Relaxed structures: Hg4ZnTe5

One point defect at a time was put into Hg4ZnTe5: Te vacancy (site 2 of 5); Te vacancy (site 3 of 5). The perfect cell has 30 atoms. Its lattice was held, and the atoms relaxed.

Hg4ZnTe5 (Cm), relaxed in PBEsol (VASP):
{"group": "Cm", "cell": {"a": 7.878, "b": 4.548, "c": 18.751, "beta": 98.05}, "sites": [["Hg", "2a", 0.0025, 0, 0.0083], ["Hg", "2a", 0.1012, 0.5, 0.803], ["Hg", "2a", 0.1994, 0, 0.5981], ["Hg", "2a", 0.2979, 0.5, 0.3936], ["Te", "2a", 0.0534, 0, 0.16], ["Te", "2a", 0.1511, 0.5, 0.954], ["Te", "2a", 0.2499, 0, 0.7492], ["Te", "2a", 0.3481, 0.5, 0.5446], ["Te", "2a", 0.4469, 0, 0.3404], ["Zn", "2a", 0.3996, 0, 0.1987]]}

A neutral Te vacancy (site 2 of 5) in Hg4ZnTe5 (Cm), 30-atom cell, relaxed in PBEsol (VASP):
29
Lattice="-6.8223 -3.9388 0 6.8223 -3.9388 0 2.2741 1.313 18.5659" pbc="T T T"
Te 0.119 -5.183 0.81
Te -2.175 -1.257 0.834
Te 2.372 -1.255 0.834
Hg 0.027 -5.236 3.647
Hg 4.596 -5.162 3.674
Hg 2.376 -1.316 3.674
Te 2.319 -6.535 4.623
Te 0.049 -2.602 4.623
Te 4.601 -2.596 4.782
Hg 2.329 -6.396 7.431
Hg 0.174 -2.663 7.431
Hg 4.326 -2.754 7.687
Te -2.256 -3.941 8.344
Te 6.829 -3.922 8.344
Te 2.145 -4.013 8.843
Hg -2.807 -3.525 11.035
Hg 0.092 -0.668 11.035
Te 4.383 -4.965 12.122
Te 2.439 -1.599 12.122
Hg 0.861 -4.755 12.279
Zn -2.093 -1.266 14.7
Zn 2.405 -1.18 14.7
Zn 0.177 -5.15 14.921
Te -4.392 -2.541 15.54
Te 0.152 -2.533 15.54
Te 4.722 -2.526 15.476
Hg 4.689 -2.545 18.329
Hg 2.371 -6.501 18.396
Hg 0.103 -2.574 18.396

A neutral Te vacancy (site 3 of 5) in Hg4ZnTe5 (Cm), 30-atom cell, relaxed in PBEsol (VASP):
29
Lattice="-6.8223 -3.9388 0 6.8223 -3.9388 0 2.2741 1.313 18.5659" pbc="T T T"
Te 0.012 -5.238 0.93
Te -2.246 -1.297 0.853
Te 2.291 -1.31 0.93
Hg -2.312 -1.335 3.621
Hg 0.029 -5.115 3.716
Hg 2.407 -1.356 3.716
Te -4.554 -2.629 4.702
Te 4.652 -2.661 4.752
Te 0.022 -2.518 4.752
Hg -3.988 -2.303 7.366
Hg -0.031 -3.085 7.45
Hg 4.135 -2.423 7.45
Te -2.298 -3.961 8.807
Te 2.243 -3.948 8.807
Hg -0.614 -0.354 8.999
Hg 2.292 -3.956 11.973
Hg -2.28 -3.915 11.973
Te 0.009 -5.533 12.208
Te 2.035 -1.164 12.208
Te -1.975 -1.14 12.196
Zn 0.014 -5.276 14.816
Zn -2.215 -1.279 14.817
Zn 2.26 -1.289 14.816
Te -4.503 -2.6 15.618
Te 0.017 -2.645 15.623
Te 4.54 -2.602 15.623
Hg -4.497 -2.596 18.409
Hg 0.011 -2.637 18.416
Hg 4.544 -2.611 18.416
